Crystal record: MgZn4SnO6 (P3m1)

This crystal was built from MgZn5O6 (P3m1; itself made from ZnO by substitution) by replacing 20% of the Zn by Cd in an ordered pattern, then replacing Cd by Sn.

Structure relaxed by PBE in our DFT code. Also run on that structure: the hybrid HSE06@PBE (GPAW). Relaxed separately: the machine-learned potential MACE-MPA-0.

Computing times, on virtual CPUs of a shared Intel Xeon (Granite Rapids) server
Method | k-points | One run
PBE (our DFT code) | 11×11×2 | 1.9 min on 1 CPU
r2SCAN (our DFT code) | 11×11×2 | 92 s on 1 CPU
HSE06@PBE (GPAW) | 6×6×1 | not given
MACE-MPA-0 | n/a | under 1 s on 1 CPU
One run is the wall time to compute the 12-atom cell from scratch, at fixed geometry with those k-points, plus any analysis of its bands, orbitals and charges, which differs between methods.

A machine-learned potential finds that this structure, once disturbed, distorts and gains at least 30 meV per atom.

The crystal is trigonal (P3m1). Its primitive cell in fractional coordinates:
a, b, c = 3.321, 3.321, 16.673 Å; α, β, γ = 90°, 90°, 120°
O 0 0 0.6753
O 0.6667 0.3333 0.9014
O 0 0 0.3698
O 0.6667 0.3333 0.5214
O 0 0 0.057
O 0.6667 0.3333 0.213
Mg 0 0 0.4915
Sn 0 0 0.828
Zn 0.6667 0.3333 0.024
Zn 0.6667 0.3333 0.6427
Zn 0 0 0.1797
Zn 0.6667 0.3333 0.3355

Mg has 4 O at 1.98 to 2.03 Å; Zn has 4 O at 1.99 to 2.05 Å; Sn has 4 O at 2.28 to 2.54 Å.

Band gap (eV): PBE gives 0.17, HSE06@PBE gives 0.62
Formation energy (eV/atom): PBE gives −1.507
Volume per atom (Å³): PBE gives 13.27, MACE-MPA-0 gives 13.30

At 0 K, MACE-MPA-0 finds it unstable against strain.